Relaxed structures: MoRu2

In MoRu2, every Mo atom was replaced by Nb or W. Each began in the structure of MoRu2, and the atoms and the lattice relaxed within its symmetry.

MoRu2 (I4/mmm), relaxed in PBE (SIESTA):
{"group": "I4/mmm", "cell": {"a": 2.734, "c": 11.717}, "sites": [["Mo", "2a", 0, 0, 0], ["Ru", "4e", 0, 0, 0.3292]]}

NbRu2 (I4/mmm), relaxed in PBE (SIESTA):
{"group": "I4/mmm", "cell": {"a": 2.77, "c": 12.042}, "sites": [["Nb", "2a", 0, 0, 0], ["Ru", "4e", 0, 0, 0.3214]]}

WRu2 (I4/mmm), relaxed in r2SCAN (our DFT code):
{"group": "I4/mmm", "cell": {"a": 2.727, "c": 11.589}, "sites": [["Ru", "4e", 0, 0, 0.3293], ["W", "2a", 0, 0, 0]]}

WRu2 (I4/mmm), relaxed in PBEsol (our DFT code):
{"group": "I4/mmm", "cell": {"a": 2.716, "c": 11.54}, "sites": [["Ru", "4e", 0, 0, 0.3295], ["W", "2a", 0, 0, 0]]}

WRu2 (I4/mmm), relaxed in PBE (SIESTA):
{"group": "I4/mmm", "cell": {"a": 2.752, "c": 11.666}, "sites": [["Ru", "4e", 0, 0, 0.33], ["W", "2a", 0, 0, 0]]}

NbRu2 (I4/mmm), held on the lattice of MoRu2, relaxed in PBE (SIESTA):
{"group": "I4/mmm", "cell": {"a": 2.734, "c": 11.717}, "sites": [["Nb", "2a", 0, 0, 0], ["Ru", "4e", 0, 0, 0.3229]]}
